Relaxed structures: La2O3

A uniaxial stress strained La2O3 along [11-20]. Positive strain is tensile. The atoms and the rest of the lattice relaxed, so that the only stress is the imposed one.

La2O3 (P-3m1), relaxed in MS1 (VASP):
{"group": "P-3m1", "cell": {"a": 3.923, "c": 6.16}, "sites": [["La", "2d", "1/3", "2/3", 0.2477], ["O", "1a", 0, 0, 0], ["O", "2d", "1/3", "2/3", 0.6453]]}

La2O3 (P-3m1), relaxed in optB88-vdW (SIESTA):
{"group": "P-3m1", "cell": {"a": 3.947, "c": 6.131}, "sites": [["La", "2d", "1/3", "2/3", 0.2452], ["O", "1a", 0, 0, 0], ["O", "2d", "1/3", "2/3", 0.6457]]}

La2O3 (P-3m1), -3% uniaxial strain along [11-20], relaxed in r2SCAN (our DFT code):
{"group": "C2/m", "cell": {"a": 6.953, "b": 3.817, "c": 6.181, "beta": 91.41}, "sites": [["La", "4i", 0.1583, 0.5, 0.2469], ["O", "2a", 0, 0, 0], ["O", "4i", 0.1648, 0.5, 0.6452]]}

La2O3 (P-3m1), -3% uniaxial strain along [11-20], relaxed in PBEsol (our DFT code):
{"group": "C2/m", "cell": {"a": 6.898, "b": 3.789, "c": 6.096, "beta": 91.32}, "sites": [["La", "4i", 0.1587, 0.5, 0.2462], ["O", "2a", 0, 0, 0], ["O", "4i", 0.1647, 0.5, 0.6449]]}

La2O3 (P-3m1), -3% uniaxial strain along [11-20], relaxed in MS1 (VASP):
{"group": "C2/m", "cell": {"a": 6.954, "b": 3.806, "c": 6.207, "beta": 91.84}, "sites": [["La", "4i", 0.1562, 0.5, 0.2486], ["O", "2a", 0, 0, 0], ["O", "4i", 0.1652, 0.5, 0.6446]]}

La2O3 (P-3m1), -3% uniaxial strain along [11-20], relaxed in optB88-vdW (SIESTA):
{"group": "C2/m", "cell": {"a": 6.966, "b": 3.828, "c": 6.187, "beta": 91.26}, "sites": [["La", "4i", 0.1593, 0.5, 0.2458], ["O", "2a", 0, 0, 0], ["O", "4i", 0.1643, 0.5, 0.6444]]}

La2O3 (P-3m1), -1.5% uniaxial strain along [11-20], relaxed in r2SCAN (our DFT code):
{"group": "C2/m", "cell": {"a": 6.882, "b": 3.876, "c": 6.151, "beta": 90.69}, "sites": [["La", "4i", 0.1625, 0.5, 0.2464], ["O", "2a", 0, 0, 0], ["O", "4i", 0.1657, 0.5, 0.6457]]}

La2O3 (P-3m1), -1.5% uniaxial strain along [11-20], relaxed in PBEsol (our DFT code):
{"group": "C2/m", "cell": {"a": 6.829, "b": 3.848, "c": 6.065, "beta": 90.64}, "sites": [["La", "4i", 0.1628, 0.5, 0.2456], ["O", "2a", 0, 0, 0], ["O", "4i", 0.1656, 0.5, 0.6455]]}

La2O3 (P-3m1), -1.5% uniaxial strain along [11-20], relaxed in MS1 (VASP):
{"group": "C2/m", "cell": {"a": 6.871, "b": 3.865, "c": 6.18, "beta": 90.91}, "sites": [["La", "4i", 0.1614, 0.5, 0.248], ["O", "2a", 0, 0, 0], ["O", "4i", 0.1659, 0.5, 0.645]]}

La2O3 (P-3m1), -1.5% uniaxial strain along [11-20], relaxed in optB88-vdW (SIESTA):
{"group": "C2/m", "cell": {"a": 6.899, "b": 3.887, "c": 6.157, "beta": 90.6}, "sites": [["La", "4i", 0.1633, 0.5, 0.2454], ["O", "2a", 0, 0, 0], ["O", "4i", 0.1653, 0.5, 0.6451]]}

La2O3 (P-3m1), +1.5% uniaxial strain along [11-20], relaxed in r2SCAN (our DFT code):
{"group": "C2/m", "cell": {"a": 6.756, "b": 3.994, "c": 6.106, "beta": 90.67}, "sites": [["La", "4i", 0.1707, 0.5, 0.7538], ["O", "2a", 0, 0, 0], ["O", "4i", 0.1677, 0.5, 0.3534]]}

La2O3 (P-3m1), +1.5% uniaxial strain along [11-20], relaxed in PBEsol (our DFT code):
{"group": "C2/m", "cell": {"a": 6.707, "b": 3.965, "c": 6.019, "beta": 90.62}, "sites": [["La", "4i", 0.1705, 0.5, 0.7546], ["O", "2a", 0, 0, 0], ["O", "4i", 0.1677, 0.5, 0.3534]]}

La2O3 (P-3m1), +1.5% uniaxial strain along [11-20], relaxed in MS1 (VASP):
{"group": "C2/m", "cell": {"a": 6.726, "b": 3.982, "c": 6.147, "beta": 90.9}, "sites": [["La", "4i", 0.1718, 0.5, 0.7521], ["O", "2a", 0, 0, 0], ["O", "4i", 0.1675, 0.5, 0.3545]]}

La2O3 (P-3m1), +1.5% uniaxial strain along [11-20], relaxed in optB88-vdW (SIESTA):
{"group": "C2/m", "cell": {"a": 6.778, "b": 4.006, "c": 6.111, "beta": 90.57}, "sites": [["La", "4i", 0.1701, 0.5, 0.7547], ["O", "2a", 0, 0, 0], ["O", "4i", 0.168, 0.5, 0.3536]]}

La2O3 (P-3m1), +3% uniaxial strain along [11-20], relaxed in r2SCAN (our DFT code):
{"group": "C2/m", "cell": {"a": 6.702, "b": 4.053, "c": 6.088, "beta": 91.3}, "sites": [["La", "4i", 0.1744, 0.5, 0.7536], ["O", "2a", 0, 0, 0], ["O", "4i", 0.1688, 0.5, 0.353]]}

La2O3 (P-3m1), +3% uniaxial strain along [11-20], relaxed in PBEsol+D3(BJ) (VASP):
{"group": "C2/m", "cell": {"a": 6.634, "b": 4.005, "c": 5.883, "beta": 90.94}, "sites": [["La", "4i", 0.1728, 0.5, 0.7569], ["O", "2a", 0, 0, 0], ["O", "4i", 0.1692, 0.5, 0.351]]}

La2O3 (P-3m1), +3% uniaxial strain along [11-20], relaxed in MS1 (VASP):
{"group": "C2/m", "cell": {"a": 6.666, "b": 4.041, "c": 6.138, "beta": 91.72}, "sites": [["La", "4i", 0.1767, 0.5, 0.7516], ["O", "2a", 0, 0, 0], ["O", "4i", 0.1684, 0.5, 0.3543]]}

La2O3 (P-3m1), +3% uniaxial strain along [11-20], relaxed in optB88-vdW (SIESTA):
{"group": "C2/m", "cell": {"a": 6.726, "b": 4.065, "c": 6.089, "beta": 91.12}, "sites": [["La", "4i", 0.1733, 0.5, 0.7546], ["O", "2a", 0, 0, 0], ["O", "4i", 0.1692, 0.5, 0.3529]]}

La2O3 (P-3m1), +3% uniaxial strain along [11-20], other dimensions held, relaxed in r2SCAN (our DFT code):
{"group": "C2/m", "cell": {"a": 6.816, "b": 4.053, "c": 6.127, "beta": 90.0}, "sites": [["La", "4i", 0.1704, 0.5, 0.7524], ["O", "2a", 0, 0, 0], ["O", "4i", 0.1678, 0.5, 0.3534]]}

La2O3 (P-3m1), +3% uniaxial strain along [11-20], other dimensions held, relaxed in MS1 (VASP):
{"group": "C2/m", "cell": {"a": 6.796, "b": 4.041, "c": 6.16, "beta": 90.0}, "sites": [["La", "4i", 0.1707, 0.5, 0.7506], ["O", "2a", 0, 0, 0], ["O", "4i", 0.1678, 0.5, 0.3546]]}

La2O3 (P-3m1), +3% uniaxial strain along [11-20], other dimensions held, relaxed in optB88-vdW (SIESTA):
{"group": "C2/m", "cell": {"a": 6.836, "b": 4.065, "c": 6.132, "beta": 90.0}, "sites": [["La", "4i", 0.1702, 0.5, 0.7534], ["O", "2a", 0, 0, 0], ["O", "4i", 0.1679, 0.5, 0.3533]]}
